Al3GaSi2O10 (Pnn2)

Al3GaSi2O10 was built from Al2SiO5 (Pnnm) by replacing 25% of the Al by Ga in an ordered pattern.

Method
Our DFT code relaxed the cell in r2SCAN, with our DFT code's soft PAW datasets, plane waves to 500 eV, Gaussian smearing of 0.02 eV. That geometry also served for the hybrid HSE06 (our DFT code). A copy was also relaxed with PBEsol (our DFT code).

Computing times, on virtual CPUs of a shared Intel Xeon server
Method | k-points | One run
r2SCAN (our DFT code) | 3×3×4 | 2.8 min on 2 CPUs
PBEsol (our DFT code) | 3×3×4 | 3.1 min on 1 CPU
HISS (our DFT code) | 2×2×2 | 5 min on 1 CPU
HSE06 (our DFT code) | 2×2×2 | 3.9 min on 1 CPU
HSE06+BSE (VASP) | 3×3×4 | not given
One run is the wall time to compute the 32-atom cell from scratch, at fixed geometry with those k-points, plus any analysis of its bands, orbitals and charges, which differs between methods. The time of a method with +BSE in its name includes its semilocal bands and screening, but not the run whose gap it borrows.

Structure
data_Al3GaSi2O10
_symmetry_space_group_name_H-M 'Pnn2'
_symmetry_Int_Tables_number 34
_cell_length_a 7.823
_cell_length_b 7.945
_cell_length_c 5.623
_cell_angle_alpha 90
_cell_angle_beta 90
_cell_angle_gamma 90
loop_
_atom_site_label
_atom_site_fract_x
_atom_site_fract_y
_atom_site_fract_z
O1 0.0785 0.1391 0.9907
O2 0.1037 0.6002 0.0036
O3 0.0745 0.1397 0.5067
O4 0.7646 0.1338 0.2379
O5 0.2679 0.3638 0.2611
Ga1 0 0 0.2409
Al1 0 0 0.7568
Al2 0.1291 0.3622 0.0004
Si1 0.247 0.7484 0.0008

Ga has 6 O at 1.89 to 2.13 Å; Si has 4 O at 1.63 to 1.64 Å.

Properties
Band gap (eV): r2SCAN gives 5.23, HSE06 gives 6.41, PBEsol gives 4.42
Formation energy (eV/atom): r2SCAN gives −3.008, PBEsol gives −2.821
Volume per atom (Å³): r2SCAN gives 10.92, PBEsol gives 11.00
Mean static permittivity: r2SCAN gives 7.7, PBEsol gives 7.9
Bulk modulus (GPa): PBEsol gives 145
Harmonic-mean electron mass (m_e): r2SCAN gives 0.430, PBEsol gives 0.418

In r2SCAN the gap is direct; the valence edge is mainly O p. Excitons were added by the Bethe-Salpeter equation (HSE06+BSE, in VASP), on PBEsol bands moved rigidly to the gap of HSE06. The equation's k-mesh and limited bands can put its refractive index 5% off, or 10% near the absorption edge. HSE06's gap is often 1 to 3 eV too narrow in a wide-gap crystal, and about 1 eV in a thin film, which puts the excitons too low by as much, and an index up to 15% too high. In HSE06+BSE, the mean refractive index at 589 nm is 1.71.

Stability
At 0 K, r2SCAN finds no imaginary vibration at the zone centre.